Relaxed structures: Rb2NaMgF6

In Rb2NaMgF6, every Mg atom was replaced by Be, Ca or Ba. Each began in the structure of Rb2NaMgF6, and the atoms and the lattice relaxed within its symmetry.

Rb2NaMgF6 (Fm-3m), relaxed in mBEEF (VASP):
{"group": "Fm-3m", "cell": {"a": 8.533}, "sites": [["F", "24e", 0, 0, 0.2676], ["Mg", "4b", 0, 0, 0.5], ["Na", "4a", 0, 0, 0], ["Rb", "8c", 0.25, 0.25, 0.25]]}

Rb2NaMgF6 (Fm-3m), relaxed in HSE06 (our DFT code):
{"group": "Fm-3m", "cell": {"a": 8.548}, "sites": [["F", "24e", 0, 0, 0.2683], ["Mg", "4b", 0, 0, 0.5], ["Na", "4a", 0, 0, 0], ["Rb", "8c", 0.25, 0.25, 0.25]]}

Rb2NaMgF6 (Fm-3m), relaxed in vdW-DF-cx (SIESTA):
{"group": "Fm-3m", "cell": {"a": 8.586}, "sites": [["F", "24e", 0, 0, 0.2661], ["Mg", "4b", 0, 0, 0.5], ["Na", "4a", 0, 0, 0], ["Rb", "8c", 0.25, 0.25, 0.25]]}

Rb2NaBeF6 (Fm-3m), unstable to distortion according to a learned potential, relaxed in PBEsol (our DFT code):
{"group": "Fm-3m", "cell": {"a": 8.165}, "sites": [["Be", "4b", 0, 0, 0.5], ["F", "24e", 0, 0, 0.2843], ["Na", "4a", 0, 0, 0], ["Rb", "8c", 0.25, 0.25, 0.25]]}

Rb2NaBeF6 (Fm-3m), unstable to distortion according to a learned potential, relaxed in mBEEF (VASP):
{"group": "Fm-3m", "cell": {"a": 8.248}, "sites": [["Be", "4b", 0, 0, 0.5], ["F", "24e", 0, 0, 0.2848], ["Na", "4a", 0, 0, 0], ["Rb", "8c", 0.25, 0.25, 0.25]]}

Rb2NaBeF6 (Fm-3m), unstable to distortion according to a learned potential, relaxed in HSE06 (our DFT code):
{"group": "Fm-3m", "cell": {"a": 8.237}, "sites": [["Be", "4b", 0, 0, 0.5], ["F", "24e", 0, 0, 0.2859], ["Na", "4a", 0, 0, 0], ["Rb", "8c", 0.25, 0.25, 0.25]]}

Rb2NaCaF6 (Fm-3m), relaxed in PBEsol (our DFT code):
{"group": "Fm-3m", "cell": {"a": 8.861}, "sites": [["Ca", "4b", 0, 0, 0.5], ["F", "24e", 0, 0, 0.2517], ["Na", "4a", 0, 0, 0], ["Rb", "8c", 0.25, 0.25, 0.25]]}

Rb2NaCaF6 (Fm-3m), relaxed in mBEEF (VASP):
{"group": "Fm-3m", "cell": {"a": 8.957}, "sites": [["Ca", "4b", 0, 0, 0.5], ["F", "24e", 0, 0, 0.2494], ["Na", "4a", 0, 0, 0], ["Rb", "8c", 0.25, 0.25, 0.25]]}

Rb2NaCaF6 (Fm-3m), relaxed in HSE06 (our DFT code):
{"group": "Fm-3m", "cell": {"a": 8.954}, "sites": [["Ca", "4b", 0, 0, 0.5], ["F", "24e", 0, 0, 0.252], ["Na", "4a", 0, 0, 0], ["Rb", "8c", 0.25, 0.25, 0.25]]}

Rb2NaBaF6 (Fm-3m), unstable to distortion according to a learned potential, relaxed in PBEsol (our DFT code):
{"group": "Fm-3m", "cell": {"a": 9.307}, "sites": [["Ba", "4b", 0, 0, 0.5], ["F", "24e", 0, 0, 0.2397], ["Na", "4a", 0, 0, 0], ["Rb", "8c", 0.25, 0.25, 0.25]]}

Rb2NaBaF6 (Fm-3m), unstable to distortion according to a learned potential, relaxed in mBEEF (VASP):
{"group": "Fm-3m", "cell": {"a": 9.357}, "sites": [["Ba", "4b", 0, 0, 0.5], ["F", "24e", 0, 0, 0.2377], ["Na", "4a", 0, 0, 0], ["Rb", "8c", 0.25, 0.25, 0.25]]}

Rb2NaBaF6 (Fm-3m), unstable to distortion according to a learned potential, relaxed in HSE06 (our DFT code):
{"group": "Fm-3m", "cell": {"a": 9.398}, "sites": [["Ba", "4b", 0, 0, 0.5], ["F", "24e", 0, 0, 0.2405], ["Na", "4a", 0, 0, 0], ["Rb", "8c", 0.25, 0.25, 0.25]]}

Rb2NaBaF6 (Fm-3m), unstable to distortion according to a learned potential, relaxed in vdW-DF-cx (SIESTA):
{"group": "Fm-3m", "cell": {"a": 9.407}, "sites": [["Ba", "4b", 0, 0, 0.5], ["F", "24e", 0, 0, 0.2394], ["Na", "4a", 0, 0, 0], ["Rb", "8c", 0.25, 0.25, 0.25]]}
